Relaxed structures: NaCaLaF6

In NaCaLaF6, one La atom in 6 was replaced by Y or Hf. All runs used one cell of 54 atoms, in which the atoms and the lattice relaxed.

NaCaLaF6 (P3), relaxed in r2SCAN:
{"group": "P3", "cell": {"a": 6.056, "c": 3.758}, "sites": [["Ca", "1b", "1/3", "2/3", 0.7476], ["F", "3d", 0.0871, 0.3848, 0.2515], ["F", "3d", 0.3887, 0.3092, 0.7618], ["La", "1c", "2/3", "1/3", 0.2645], ["Na", "1a", 0, 0, 0.984]]}

NaCaLaF6 (P3), relaxed in r2SCAN+D3(BJ):
{"group": "P3", "cell": {"a": 6.028, "c": 3.746}, "sites": [["Ca", "1b", "1/3", "2/3", 0.2522], ["F", "3d", 0.088, 0.7037, 0.7481], ["F", "3d", 0.3876, 0.0794, 0.2386], ["La", "1c", "2/3", "1/3", 0.7357], ["Na", "1a", 0, 0, 0.016]]}

Y substituting for La in NaCaLaF6 (P3), 1 in 6, relaxed in r2SCAN:
{"group": "R3", "cell": {"a": 10.464, "c": 22.33}, "sites": [["Ca", "9b", 0.0002, 0.6697, 0.7906], ["Ca", "9b", 0.0006, 0.6691, 0.6253], ["F", "9b", 0.0726, 0.1715, 0.7896], ["F", "9b", 0.0738, 0.1712, 0.6313], ["F", "9b", 0.0763, 0.178, 0.4603], ["F", "9b", 0.0765, 0.1781, 0.9595], ["F", "9b", 0.0766, 0.1785, 0.2939], ["F", "9b", 0.0772, 0.1782, 0.1269], ["F", "9b", 0.1732, 0.77, 0.0419], ["F", "9b", 0.1751, 0.7733, 0.8742], ["F", "9b", 0.1764, 0.7721, 0.7085], ["F", "9b", 0.1765, 0.774, 0.5418], ["F", "9b", 0.1767, 0.7724, 0.2096], ["F", "9b", 0.1831, 0.7681, 0.376], ["La", "3a", 0, 0, 0.0434], ["La", "3a", 0, 0, 0.2105], ["La", "3a", 0, 0, 0.3777], ["La", "3a", 0, 0, 0.5457], ["La", "3a", 0, 0, 0.8759], ["Na", "9b", 0.0001, 0.3311, 0.6652], ["Na", "9b", 0.0003, 0.3341, 0.4961], ["Y", "3a", 0, 0, 0.7108]]}

Y substituting for La in NaCaLaF6 (P3), 1 in 6, relaxed in PBEsol:
{"group": "R3", "cell": {"a": 10.459, "c": 22.175}, "sites": [["Ca", "9b", 0.0001, 0.6697, 0.7906], ["Ca", "9b", 0.0005, 0.6689, 0.6252], ["F", "9b", 0.0729, 0.1712, 0.7896], ["F", "9b", 0.0741, 0.1708, 0.6311], ["F", "9b", 0.0766, 0.1774, 0.4602], ["F", "9b", 0.0767, 0.1774, 0.9594], ["F", "9b", 0.0767, 0.1778, 0.2938], ["F", "9b", 0.0773, 0.1775, 0.1267], ["F", "9b", 0.1733, 0.7683, 0.042], ["F", "9b", 0.1753, 0.7716, 0.8743], ["F", "9b", 0.1763, 0.7705, 0.7085], ["F", "9b", 0.1765, 0.7721, 0.5418], ["F", "9b", 0.1767, 0.7707, 0.2098], ["F", "9b", 0.1832, 0.7669, 0.3761], ["La", "3a", 0, 0, 0.0433], ["La", "3a", 0, 0, 0.2104], ["La", "3a", 0, 0, 0.3777], ["La", "3a", 0, 0, 0.5457], ["La", "3a", 0, 0, 0.8758], ["Na", "9b", 0.0001, 0.3312, 0.6654], ["Na", "9b", 0.0003, 0.334, 0.4965], ["Y", "3a", 0, 0, 0.7108]]}

Y substituting for La in NaCaLaF6 (P3), 1 in 6, relaxed in r2SCAN+D3(BJ):
{"group": "R3", "cell": {"a": 10.417, "c": 22.259}, "sites": [["Ca", "9b", 0.0002, 0.6696, 0.7907], ["Ca", "9b", 0.0006, 0.6691, 0.6253], ["F", "9b", 0.0723, 0.1719, 0.7895], ["F", "9b", 0.0736, 0.1714, 0.6313], ["F", "9b", 0.0761, 0.1784, 0.4602], ["F", "9b", 0.0762, 0.1784, 0.9595], ["F", "9b", 0.0764, 0.1789, 0.2939], ["F", "9b", 0.0769, 0.1785, 0.1268], ["F", "9b", 0.1732, 0.7708, 0.042], ["F", "9b", 0.1749, 0.774, 0.8743], ["F", "9b", 0.1764, 0.7728, 0.7086], ["F", "9b", 0.1765, 0.7748, 0.5419], ["F", "9b", 0.1767, 0.7731, 0.2096], ["F", "9b", 0.1829, 0.7686, 0.376], ["La", "3a", 0, 0, 0.0434], ["La", "3a", 0, 0, 0.2105], ["La", "3a", 0, 0, 0.3777], ["La", "3a", 0, 0, 0.5457], ["La", "3a", 0, 0, 0.8759], ["Na", "9b", 0.0001, 0.3312, 0.6651], ["Na", "9b", 0.0004, 0.3342, 0.496], ["Y", "3a", 0, 0, 0.7108]]}

Y substituting for La in NaCaLaF6 (P3), 1 in 6, relaxed in HSE06:
{"group": "R3", "cell": {"a": 10.526, "c": 22.405}, "sites": [["Ca", "9b", 0.0002, 0.6699, 0.1238], ["Ca", "9b", 0.0005, 0.6689, 0.9585], ["F", "9b", 0.073, 0.1706, 0.1232], ["F", "9b", 0.0742, 0.1704, 0.9645], ["F", "9b", 0.0766, 0.1768, 0.7937], ["F", "9b", 0.0768, 0.1768, 0.2929], ["F", "9b", 0.0768, 0.1773, 0.6274], ["F", "9b", 0.0774, 0.177, 0.4602], ["F", "9b", 0.1739, 0.7685, 0.3753], ["F", "9b", 0.1762, 0.772, 0.2075], ["F", "9b", 0.1772, 0.7709, 0.0417], ["F", "9b", 0.1773, 0.7724, 0.8749], ["F", "9b", 0.1776, 0.7709, 0.5432], ["F", "9b", 0.1843, 0.7672, 0.7094], ["La", "3a", 0, 0, 0.2092], ["La", "3a", 0, 0, 0.3768], ["La", "3a", 0, 0, 0.5438], ["La", "3a", 0, 0, 0.7112], ["La", "3a", 0, 0, 0.8792], ["Na", "9b", 0.0001, 0.3309, 0.9983], ["Na", "9b", 0.0001, 0.3338, 0.8294], ["Y", "3a", 0, 0, 0.0442]]}

Hf substituting for La in NaCaLaF6 (P3), 1 in 6, spin-polarized, relaxed in r2SCAN:
{"group": "R3", "cell": {"a": 10.506, "c": 22.109}, "sites": [["Ca", "9b", 0.0002, 0.6681, 0.1241], ["Ca", "9b", 0.0021, 0.6687, 0.9578], ["F", "9b", 0.0692, 0.1629, 0.1173], ["F", "9b", 0.0697, 0.1621, 0.9704], ["F", "9b", 0.0768, 0.1843, 0.7917], ["F", "9b", 0.077, 0.1812, 0.2931], ["F", "9b", 0.0773, 0.1801, 0.4605], ["F", "9b", 0.0799, 0.1889, 0.6271], ["F", "9b", 0.1664, 0.7643, 0.3745], ["F", "9b", 0.1709, 0.7745, 0.2061], ["F", "9b", 0.1741, 0.7722, 0.0418], ["F", "9b", 0.1753, 0.7688, 0.5427], ["F", "9b", 0.1778, 0.7767, 0.8755], ["F", "9b", 0.1967, 0.7633, 0.7101], ["Hf", "3a", 0, 0, 0.044], ["La", "3a", 0, 0, 0.2103], ["La", "3a", 0, 0, 0.377], ["La", "3a", 0, 0, 0.5453], ["La", "3a", 0, 0, 0.7094], ["La", "3a", 0, 0, 0.8768], ["Na", "9b", 0.0002, 0.335, 0.6678], ["Na", "9b", 0.0017, 0.3342, 0.164]]}

Hf substituting for La in NaCaLaF6 (P3), 1 in 6, spin-polarized, relaxed in PBEsol:
{"group": "R3", "cell": {"a": 10.494, "c": 22.002}, "sites": [["Ca", "9b", 0.0004, 0.6678, 0.1241], ["Ca", "9b", 0.0015, 0.6672, 0.9577], ["F", "9b", 0.0701, 0.1634, 0.1174], ["F", "9b", 0.0708, 0.1625, 0.9703], ["F", "9b", 0.077, 0.1808, 0.2926], ["F", "9b", 0.0773, 0.1794, 0.4601], ["F", "9b", 0.0775, 0.1822, 0.7925], ["F", "9b", 0.079, 0.1843, 0.627], ["F", "9b", 0.1674, 0.7635, 0.3748], ["F", "9b", 0.1719, 0.7728, 0.2061], ["F", "9b", 0.1735, 0.7701, 0.0415], ["F", "9b", 0.1756, 0.7683, 0.5436], ["F", "9b", 0.1769, 0.7738, 0.8752], ["F", "9b", 0.1967, 0.764, 0.7103], ["Hf", "3a", 0, 0, 0.0441], ["La", "3a", 0, 0, 0.21], ["La", "3a", 0, 0, 0.3764], ["La", "3a", 0, 0, 0.5443], ["La", "3a", 0, 0, 0.7102], ["La", "3a", 0, 0, 0.8776], ["Na", "9b", 0.0003, 0.3349, 0.6673], ["Na", "9b", 0.0009, 0.3337, 0.164]]}
